Relaxed structures: Fe5Co4Pt

The amount of Ni in Fe5Co4Pt was varied, by putting it in place of one Co atom (13-fold site) in cells of 20 and 10 atoms. In each cell the atoms and the lattice relaxed.

Ni substituting for Co (13-fold site) in Fe5Co4Pt (P4/mmm), 12.5% Ni, spin-polarized, relaxed in PBEsol (VASP):
20
Lattice="-2.7363 2.7363 0 -2.7363 -2.7363 0 2.7363 0 15.3068" pbc="T T T"
Fe -2.736 0 1.789
Fe 0 0 1.789
Ni -1.368 -1.368 3.349
Co -1.368 1.368 3.34
Fe -2.736 0 4.787
Fe 0 0 4.787
Co -1.368 -1.368 6.227
Co -1.368 1.368 6.231
Fe -2.736 0 7.667
Fe 0 0 7.667
Co -1.368 -1.368 9.109
Co -1.368 1.368 9.11
Fe -2.736 0 10.555
Fe 0 0 10.555
Co -1.368 -1.368 11.958
Co -1.368 1.368 11.962
Fe -2.736 0 13.467
Fe 0 0 13.467
Pt -1.368 -1.368 15.277
Pt -1.368 1.368 15.281

Ni substituting for Co (13-fold site) in Fe5Co4Pt (P4/mmm), 25% Ni, spin-polarized, relaxed in PBEsol (VASP):
10
Lattice="2.7087 0 0 0 2.7087 0 0 0 15.6095" pbc="T T T"
Fe 0 0 1.781
Ni 1.354 1.354 3.382
Fe 0 0 4.913
Co 1.354 1.354 6.391
Fe 0 0 7.84
Co 1.354 1.354 9.303
Fe 0 0 10.769
Co 1.354 1.354 12.187
Fe 0 0 13.725
Pt 1.354 1.354 15.56
